Relaxed structures: Mo3B2

The amount of Mg in Mo3B2 was varied, by putting it in place of one Mo atom (6-fold site) in cells of 20 and 10 atoms. In each cell the atoms and the lattice relaxed.

Mo3B2 (P4/mbm), relaxed in LDA (GPAW):
{"group": "P4/mbm", "cell": {"a": 5.935, "c": 3.112}, "sites": [["B", "4g", 0.1128, 0.3872, 0], ["Mo", "2a", 0, 0, 0], ["Mo", "4h", 0.1729, 0.6729, 0.5]]}

Mo3B2 (P4/mbm), relaxed in vdW-DF-cx (SIESTA):
{"group": "P4/mbm", "cell": {"a": 6.001, "c": 3.142}, "sites": [["B", "4g", 0.1142, 0.3858, 0], ["Mo", "2a", 0, 0, 0], ["Mo", "4h", 0.1725, 0.6725, 0.5]]}

Mg substituting for Mo (6-fold site) in Mo3B2 (P4/mbm), 8.33% Mg, relaxed in r2SCAN (VASP):
{"group": "Imm2", "cell": {"a": 6.331, "b": 8.441, "c": 8.557}, "sites": [["B", "4c", 0.245, 0, 0.3907], ["B", "4c", 0.2476, 0, 0.6109], ["B", "8e", 0.2481, 0.1112, 0.9985], ["Mg", "2b", 0, 0.5, 0.6771], ["Mo", "2a", 0, 0, 0.1724], ["Mo", "2a", 0, 0, 0.8228], ["Mo", "2b", 0, 0.5, 0.3255], ["Mo", "4d", 0, 0.1773, 0.5023], ["Mo", "4d", 0, 0.3265, 0.9985], ["Mo", "8e", 0.2476, 0.2498, 0.2509]]}

Mg substituting for Mo (6-fold site) in Mo3B2 (P4/mbm), 8.33% Mg, relaxed in PBEsol (VASP):
{"group": "Imm2", "cell": {"a": 6.289, "b": 8.4, "c": 8.516}, "sites": [["B", "4c", 0.2447, 0, 0.3902], ["B", "4c", 0.248, 0, 0.6119], ["B", "8e", 0.2477, 0.1121, 0.9981], ["Mg", "2b", 0, 0.5, 0.6764], ["Mo", "2a", 0, 0, 0.1726], ["Mo", "2a", 0, 0, 0.8233], ["Mo", "2b", 0, 0.5, 0.3258], ["Mo", "4d", 0, 0.1768, 0.5024], ["Mo", "4d", 0, 0.3267, 0.9987], ["Mo", "8e", 0.2478, 0.2497, 0.2508]]}

Mg substituting for Mo (6-fold site) in Mo3B2 (P4/mbm), 16.7% Mg, relaxed in r2SCAN (VASP):
10
Lattice="0 0 3.164 6.0191 0.0819 0 0.0819 6.0191 0" pbc="T T T"
Mo 0.011 0.001 0
B 3.682 0.714 0
B 0.673 2.319 0
Mo 3.051 3.062 0
B 5.37 3.724 0
B 2.453 5.421 0
Mo 1.976 1.111 1.582
Mo 4.966 1.998 1.582
Mg 1.111 4.079 1.582
Mo 4.162 5.026 1.582

Mg substituting for Mo (6-fold site) in Mo3B2 (P4/mbm), 16.7% Mg, relaxed in PBEsol (VASP):
10
Lattice="0 0 3.1421 5.9935 0.0851 0 0.0851 5.9935 0" pbc="T T T"
Mo 0.014 0 0
B 3.674 0.72 0
B 0.671 2.297 0
Mo 3.039 3.054 0
B 5.337 3.711 0
B 2.448 5.402 0
Mo 1.971 1.108 1.571
Mo 4.948 1.993 1.571
Mg 1.105 4.059 1.571
Mo 4.147 5.01 1.571

Mg substituting for Mo (6-fold site) in Mo3B2 (P4/mbm), 16.7% Mg, relaxed in LDA (GPAW):
10
Lattice="0 0 3.117 5.9454 0.0862 0 0.0862 5.9454 0" pbc="T T T"
B 3.641 0.712 0
B 0.663 2.283 0
Mo 3.014 3.031 0
B 5.299 3.679 0
B 2.433 5.363 0
Mo 0.102 5.944 0
Mo 1.954 1.1 1.558
Mo 4.907 1.978 1.558
Mg 1.098 4.028 1.558
Mo 4.116 4.969 1.558

Mg substituting for Mo (6-fold site) in Mo3B2 (P4/mbm), 16.7% Mg, relaxed in vdW-DF-cx (SIESTA):
10
Lattice="0 0 3.1526 6.0188 0.0809 0 0.0809 6.0188 0" pbc="T T T"
Mo 0.012 0.003 0
B 3.692 0.723 0
B 0.678 2.302 0
Mo 3.053 3.061 0
B 5.352 3.728 0
B 2.449 5.418 0
Mo 1.978 1.11 1.576
Mo 4.967 1.998 1.576
Mg 1.11 4.079 1.576
Mo 4.159 5.028 1.576
